Crystal record: Tb2Ni2Cd (P4/mbm)

The starting structure is Materials Project mp-1206784.

Method
VASP relaxed the atoms and the lattice in PBE, with PBE PAW potentials (Ni_pv, Cd, Tb_3), a 520 eV cutoff, Gaussian smearing of 0.1 eV and 4×4×7 k-points along the computed cell's own vectors. The spins are collinear and spin–orbit coupling is left out, so no moment has an orbital part. An atom's moment is the part within a sphere round it, so the atoms' moments needn't add up to the cell's.

Computing times, on virtual CPUs of a shared Intel Xeon server
Method | k-points | Work | Runs | Total CPU time
PBE (VASP) | 4×4×7 | 1 cell of 10 atoms, relaxed | 7 | 9 h
A total includes any relaxation, mostly from another method's geometry, and further runs for band edges, spin states, other properties or references, whose cells and meshes can differ.

The 4f electrons of Tb are frozen in the core, as in Tb³⁺, so no computed moment includes theirs. By Hund's rules the free ion has 9 μB, from spin and orbit together, and a crystal's field can lower that. The PBE formation energy is against the pure elements, each relaxed by the same method, and has no fitted corrections. In a test on known compounds, such values lay typically 0.05 eV per atom from measured enthalpies, and over 0.18 in one case of ten. It doesn't show whether the crystal is stable against other compounds.

Structure
The crystal is tetragonal (P4/mbm). Its 10-atom cell in JSON:
{"lattice_angstrom": [[7.33, 0.0, 0.0], [0.0, 7.33, 0.0], [0.0, 0.0, 3.7378]], "species": ["Ni", "Ni", "Ni", "Ni", "Cd", "Cd", "Tb", "Tb", "Tb", "Tb"], "fractional": [[0.1169, 0.6169, 0.0], [0.8831, 0.3831, 0.0], [0.6169, 0.8831, 0.0], [0.3831, 0.1169, 0.0], [0.0, 0.0, 0.0], [0.5, 0.5, 0.0], [0.6768, 0.1768, 0.5], [0.3232, 0.8232, 0.5], [0.1768, 0.3232, 0.5], [0.8232, 0.6768, 0.5]]}

Spin moments in μB, without the 4f electrons of Tb, in the same order of atoms:
PBE: 0.00 0.00 0.00 0.00 0.00 0.00 0.00 0.00 0.00 0.00

Results
Net spin moment of the 10-atom cell, without the 4f electrons of Tb: PBE gives 0.00 μB
Formation energy: PBE gives −0.434 eV/atom
Volume: PBE gives 20.08 Å³ per atom

In PBE the state given has no atom with a moment of 0.1 μB or more, and no gap or one of under 0.1 eV. Its spins started with sizes of 1.5 μB on Ni. The crystal was first relaxed from a start with parallel spins, and two other patterns of signs were then tried at that geometry. Both ended with much the same moments as the first. An order that wasn't tried may lie lower. The relaxation kept the symmetry of the atoms and their starting spins. Any distortions of under 0.02 Å were then averaged out.